Relaxed structures: InCuO2

Films of InCuO2 with (10-10) faces were cut to different thicknesses. Each has the bulk's composition, and bare surfaces. The in-plane lattice was held at the bulk's, and all atoms relaxed.

The (10-10) surface of InCuO2 (R-3m), 4.8 Å film, relaxed in PBE (GPAW):
20
Lattice="3.3475 0 0 0 17.5688 0 0 0 16.8799" pbc="T T F"
In 1.674 14.689 6.295
O 1.674 3.833 6.635
O 1.674 7.405 6.825
Cu 1.674 5.67 6.936
O 0 13.557 7.304
In 0 2.997 7.629
O 0 9.955 7.621
Cu 0 11.732 7.759
Cu 1.674 0 8.44
In 1.674 8.784 8.44
O 1.674 15.742 8.36
O 1.674 1.827 8.52
Cu 0 5.837 9.121
O 0 7.613 9.259
In 0 14.572 9.251
O 0 4.012 9.576
Cu 1.674 11.899 9.943
O 1.674 10.163 10.055
O 1.674 13.736 10.245
In 1.674 2.88 10.585
